Orthorhombic MnRhNiAl from first principles

MnRhNiAl was modelled from MnRhNiGa (Pmmm; itself made from Ni2MnGa by substitution) by replacing Ga by Al.

Structure relaxed by PBEsol in the program VASP. Also run on that structure: the hybrid HSE06 (our DFT code).

Computing times, on virtual CPUs of a shared AMD EPYC server
Method | k-points | One run
PBEsol (VASP) | 12×10×10 | not given
r2SCAN (our DFT code) | 12×10×10 | 94 s on 1 CPU
HSE06 (our DFT code) | 10×8×8 | 2.4 min on 6 CPUs
PBEsol+DMFT (w2dynamics) | 16×12×12 | not given
One run is the wall time to compute the 4-atom cell from scratch, at fixed geometry with those k-points, plus any analysis of its bands, orbitals and charges, which differs between methods. DMFT's k-points and times are for primitive cells, which can have fewer atoms, and one run covers its bands and all the iterations of its loop.

The formation energy's elemental references include antiferromagnetic fcc Mn. The anisotropy is the energy with the spins across an axis, as a mean over such directions, less that with them along it. Here that axis is the orthorhombic axis of 4.05 Å. It is the spin-orbit part alone, with no dipolar or shape energy, for a perfectly ordered crystal at 0 K, from the magnetic force theorem on a finer k-mesh than the one listed (in the first method, 20×16×16). In tests on 17 metals, PBEsol gave the measured sign for 16, but came within a factor of two for only 10. HSE06 tends to make a metal's bands too wide and its moments too large, so a GGA is often nearer to measurement. Bulk MnRhNiAl was computed with parallel spins. At its relaxed geometry under PBEsol, one antiparallel start ends about 15 meV per magnetic atom higher, and no other order was tried.

data_MnRhNiAl
_symmetry_space_group_name_H-M 'Pmmm'
_symmetry_Int_Tables_number 47
_cell_length_a 3.157
_cell_length_b 3.951
_cell_length_c 4.047
_cell_angle_alpha 90
_cell_angle_beta 90
_cell_angle_gamma 90
loop_
_atom_site_label
_atom_site_fract_x
_atom_site_fract_y
_atom_site_fract_z
Mn1 0 0 0
Ni1 0.5 0.5 0
Al1 0 0.5 0.5
Rh1 0.5 0 0.5

At 0 K, PBEsol finds no imaginary vibration at the zone centre.

Property | PBEsol | HSE06
Formation energy (eV/atom) | −0.472 | n/a
Spin moment per atom (μB) | 1.10 | 1.27
Volume per atom (Å³) | 12.62 | n/a
Magnetocrystalline anisotropy (positive for an easy axis), in meV/atom | −0.092 | n/a

It has no band gap in PBEsol, and the states at the Fermi level are mainly Rh d, Ni d and Mn d. It has none in HSE06 either. r2SCAN in our DFT code disagrees on the formation energy, giving −0.662 eV/atom. Dynamical mean-field theory (PBEsol+DMFT in w2dynamics; U = 6 eV and J = 0.76 eV on Mn d; U = 8.5 eV and J = 0.93 eV on Ni d; U = 4.5 eV and J = 0.67 eV on Rh d) describes the paramagnet at 600 K. Such results depend on U and J. The paramagnet is a bad metal, in which d electrons of Mn scatter too strongly to form quasiparticles, so it has no mass enhancement. It has unscreened d moments of up to 3.7 μB.